Relaxed structures: Y5Ru2Ga

In Y5Ru2Ga, one Ga atom in 4 was replaced by Al, Ge or In. All runs used one cell of 32 atoms, in which the atoms and the lattice relaxed.

Y5Ru2Ga (Fmmm), relaxed in r2SCAN+rVV10:
{"group": "Fmmm", "cell": {"a": 10.72, "b": 10.725, "c": 13.415}, "sites": [["Ga", "8f", 0.25, 0.25, 0.25], ["Ru", "8g", 0.1355, 0, 0.5], ["Ru", "8h", 0, 0.1359, 0], ["Y", "8e", 0.25, 0.25, 0], ["Y", "16m", 0, 0.1647, 0.3624], ["Y", "16n", 0.1646, 0, 0.1374]]}

Al substituting for Ga in Y5Ru2Ga (Fmmm), 1 in 4, relaxed in r2SCAN:
{"group": "C222", "cell": {"a": 10.779, "b": 13.53, "c": 10.771}, "sites": [["Al", "2a", 0, 0, 0], ["Ga", "2b", 0, 0.5, 0], ["Ga", "2c", 0, 0.5, 0.5], ["Ga", "2d", 0, 0, 0.5], ["Ru", "4k", 0.25, 0.25, 0.1143], ["Ru", "4k", 0.25, 0.25, 0.3855], ["Ru", "8l", 0.114, 0.2502, 0.7498], ["Y", "4g", 0, 0.2482, 0], ["Y", "4h", 0, 0.251, 0.5], ["Y", "8l", 0.0845, 0.3867, 0.2495], ["Y", "8l", 0.0859, 0.1136, 0.2522], ["Y", "8l", 0.2475, 0.3862, 0.9144], ["Y", "8l", 0.2499, 0.1134, 0.5849]]}

Al substituting for Ga in Y5Ru2Ga (Fmmm), 1 in 4, relaxed in PBEsol:
{"group": "C222", "cell": {"a": 10.693, "b": 13.21, "c": 10.689}, "sites": [["Al", "2a", 0, 0, 0], ["Ga", "2b", 0, 0.5, 0], ["Ga", "2c", 0, 0.5, 0.5], ["Ga", "2d", 0, 0, 0.5], ["Ru", "4k", 0.25, 0.25, 0.1118], ["Ru", "4k", 0.25, 0.25, 0.388], ["Ru", "8l", 0.1119, 0.2501, 0.7499], ["Y", "4g", 0, 0.2492, 0], ["Y", "4h", 0, 0.2507, 0.5], ["Y", "8l", 0.0868, 0.3873, 0.2498], ["Y", "8l", 0.088, 0.1131, 0.252], ["Y", "8l", 0.2478, 0.3869, 0.9121], ["Y", "8l", 0.25, 0.1127, 0.5871]]}

Al substituting for Ga in Y5Ru2Ga (Fmmm), 1 in 4, relaxed in r2SCAN+rVV10:
{"group": "C222", "cell": {"a": 10.747, "b": 13.419, "c": 10.742}, "sites": [["Al", "2a", 0, 0, 0], ["Ga", "2b", 0, 0.5, 0], ["Ga", "2c", 0, 0.5, 0.5], ["Ga", "2d", 0, 0, 0.5], ["Ru", "4k", 0.25, 0.25, 0.1136], ["Ru", "4k", 0.25, 0.25, 0.3862], ["Ru", "8l", 0.1134, 0.2502, 0.7498], ["Y", "4g", 0, 0.2487, 0], ["Y", "4h", 0, 0.251, 0.5], ["Y", "8l", 0.0852, 0.3874, 0.2497], ["Y", "8l", 0.0865, 0.1131, 0.2522], ["Y", "8l", 0.2476, 0.3868, 0.9136], ["Y", "8l", 0.2499, 0.1128, 0.5856]]}

Al substituting for Ga in Y5Ru2Ga (Fmmm), 1 in 4, relaxed in HSE06:
{"group": "C222", "cell": {"a": 10.765, "b": 13.595, "c": 10.761}, "sites": [["Al", "2a", 0, 0, 0], ["Ga", "2b", 0, 0.5, 0], ["Ga", "2c", 0, 0.5, 0.5], ["Ga", "2d", 0, 0, 0.5], ["Ru", "4k", 0.25, 0.25, 0.113], ["Ru", "4k", 0.25, 0.25, 0.3867], ["Ru", "8l", 0.1129, 0.2502, 0.7498], ["Y", "4g", 0, 0.2478, 0], ["Y", "4h", 0, 0.2514, 0.5], ["Y", "8l", 0.0842, 0.3852, 0.2493], ["Y", "8l", 0.0856, 0.1151, 0.2522], ["Y", "8l", 0.2474, 0.3848, 0.9147], ["Y", "8l", 0.2498, 0.1148, 0.5847]]}

Ge substituting for Ga in Y5Ru2Ga (Fmmm), 1 in 4, relaxed in r2SCAN:
{"group": "C222", "cell": {"a": 10.733, "b": 13.554, "c": 10.726}, "sites": [["Ga", "2b", 0, 0.5, 0], ["Ga", "2c", 0, 0.5, 0.5], ["Ga", "2d", 0, 0, 0.5], ["Ge", "2a", 0, 0, 0], ["Ru", "4k", 0.25, 0.25, 0.1179], ["Ru", "4k", 0.25, 0.25, 0.385], ["Ru", "8l", 0.1161, 0.2488, 0.7486], ["Y", "4g", 0, 0.2525, 0], ["Y", "4h", 0, 0.2479, 0.5], ["Y", "8l", 0.0842, 0.3869, 0.2505], ["Y", "8l", 0.0842, 0.1124, 0.2475], ["Y", "8l", 0.2471, 0.1133, 0.916], ["Y", "8l", 0.2499, 0.3876, 0.5844]]}

Ge substituting for Ga in Y5Ru2Ga (Fmmm), 1 in 4, relaxed in PBEsol:
{"group": "C222", "cell": {"a": 10.652, "b": 13.228, "c": 10.642}, "sites": [["Ga", "2b", 0, 0.5, 0], ["Ga", "2c", 0, 0.5, 0.5], ["Ga", "2d", 0, 0, 0.5], ["Ge", "2a", 0, 0, 0], ["Ru", "4k", 0.25, 0.25, 0.1144], ["Ru", "4k", 0.25, 0.25, 0.3877], ["Ru", "8l", 0.1134, 0.2492, 0.7487], ["Y", "4g", 0, 0.2508, 0], ["Y", "4h", 0, 0.2483, 0.5], ["Y", "8l", 0.0864, 0.3874, 0.2502], ["Y", "8l", 0.0869, 0.1117, 0.2478], ["Y", "8l", 0.2478, 0.1124, 0.9136], ["Y", "8l", 0.2498, 0.3882, 0.5868]]}

Ge substituting for Ga in Y5Ru2Ga (Fmmm), 1 in 4, relaxed in r2SCAN+rVV10:
{"group": "C222", "cell": {"a": 10.709, "b": 13.417, "c": 10.702}, "sites": [["Ga", "2b", 0, 0.5, 0], ["Ga", "2c", 0, 0.5, 0.5], ["Ga", "2d", 0, 0, 0.5], ["Ge", "2a", 0, 0, 0], ["Ru", "4k", 0.25, 0.25, 0.1168], ["Ru", "4k", 0.25, 0.25, 0.3861], ["Ru", "8l", 0.1151, 0.2488, 0.7485], ["Y", "4g", 0, 0.2516, 0], ["Y", "4h", 0, 0.248, 0.5], ["Y", "8l", 0.0849, 0.3875, 0.2503], ["Y", "8l", 0.0854, 0.1116, 0.2477], ["Y", "8l", 0.2476, 0.1126, 0.915], ["Y", "8l", 0.2498, 0.3883, 0.5854]]}

Ge substituting for Ga in Y5Ru2Ga (Fmmm), 1 in 4, relaxed in HSE06:
{"group": "C222", "cell": {"a": 10.719, "b": 13.613, "c": 10.721}, "sites": [["Ga", "2b", 0, 0.5, 0], ["Ga", "2c", 0, 0.5, 0.5], ["Ga", "2d", 0, 0, 0.5], ["Ge", "2a", 0, 0, 0], ["Ru", "4k", 0.25, 0.25, 0.1177], ["Ru", "4k", 0.25, 0.25, 0.388], ["Ru", "8l", 0.1149, 0.2483, 0.7474], ["Y", "4g", 0, 0.2546, 0], ["Y", "4h", 0, 0.2465, 0.5], ["Y", "8l", 0.0839, 0.1138, 0.2462], ["Y", "8l", 0.0844, 0.3852, 0.2512], ["Y", "8l", 0.2456, 0.115, 0.9162], ["Y", "8l", 0.2495, 0.3867, 0.5846]]}

In substituting for Ga in Y5Ru2Ga (Fmmm), 1 in 4, relaxed in r2SCAN:
{"group": "C222", "cell": {"a": 10.792, "b": 13.581, "c": 10.786}, "sites": [["Ga", "2b", 0, 0.5, 0], ["Ga", "2c", 0, 0.5, 0.5], ["Ga", "2d", 0, 0, 0.5], ["In", "2a", 0, 0, 0], ["Ru", "4k", 0.25, 0.25, 0.1145], ["Ru", "4k", 0.25, 0.25, 0.3868], ["Ru", "8l", 0.1136, 0.2508, 0.7489], ["Y", "4g", 0, 0.2487, 0], ["Y", "4h", 0, 0.2535, 0.5], ["Y", "8l", 0.0848, 0.3869, 0.2491], ["Y", "8l", 0.0864, 0.1153, 0.2545], ["Y", "8l", 0.2455, 0.3848, 0.9135], ["Y", "8l", 0.2491, 0.1134, 0.585]]}

In substituting for Ga in Y5Ru2Ga (Fmmm), 1 in 4, relaxed in PBEsol:
{"group": "C222", "cell": {"a": 10.701, "b": 13.278, "c": 10.697}, "sites": [["Ga", "2b", 0, 0.5, 0], ["Ga", "2c", 0, 0.5, 0.5], ["Ga", "2d", 0, 0, 0.5], ["In", "2a", 0, 0, 0], ["Ru", "4k", 0.25, 0.25, 0.1123], ["Ru", "4k", 0.25, 0.25, 0.3889], ["Ru", "8l", 0.1118, 0.2506, 0.7491], ["Y", "4g", 0, 0.2496, 0], ["Y", "4h", 0, 0.2525, 0.5], ["Y", "8l", 0.0868, 0.3874, 0.2495], ["Y", "8l", 0.0884, 0.1146, 0.2541], ["Y", "8l", 0.246, 0.3856, 0.9116], ["Y", "8l", 0.2495, 0.1127, 0.587]]}

In substituting for Ga in Y5Ru2Ga (Fmmm), 1 in 4, relaxed in r2SCAN+rVV10:
{"group": "C222", "cell": {"a": 10.76, "b": 13.469, "c": 10.756}, "sites": [["Ga", "2b", 0, 0.5, 0], ["Ga", "2c", 0, 0.5, 0.5], ["Ga", "2d", 0, 0, 0.5], ["In", "2a", 0, 0, 0], ["Ru", "4k", 0.25, 0.25, 0.114], ["Ru", "4k", 0.25, 0.25, 0.3873], ["Ru", "8l", 0.1131, 0.2508, 0.7489], ["Y", "4g", 0, 0.2492, 0], ["Y", "4h", 0, 0.2532, 0.5], ["Y", "8l", 0.0855, 0.3876, 0.2493], ["Y", "8l", 0.0869, 0.1147, 0.2543], ["Y", "8l", 0.2458, 0.3855, 0.9129], ["Y", "8l", 0.2492, 0.1127, 0.5856]]}

In substituting for Ga in Y5Ru2Ga (Fmmm), 1 in 4, relaxed in HSE06:
{"group": "C222", "cell": {"a": 10.777, "b": 13.66, "c": 10.773}, "sites": [["Ga", "2b", 0, 0.5, 0], ["Ga", "2c", 0, 0.5, 0.5], ["Ga", "2d", 0, 0, 0.5], ["In", "2a", 0, 0, 0], ["Ru", "4k", 0.25, 0.25, 0.1139], ["Ru", "4k", 0.25, 0.25, 0.388], ["Ru", "8l", 0.1127, 0.251, 0.7486], ["Y", "4g", 0, 0.2476, 0], ["Y", "4h", 0, 0.254, 0.5], ["Y", "8l", 0.0841, 0.3854, 0.2486], ["Y", "8l", 0.0861, 0.1168, 0.2546], ["Y", "8l", 0.2451, 0.3833, 0.9141], ["Y", "8l", 0.2489, 0.1147, 0.5846]]}
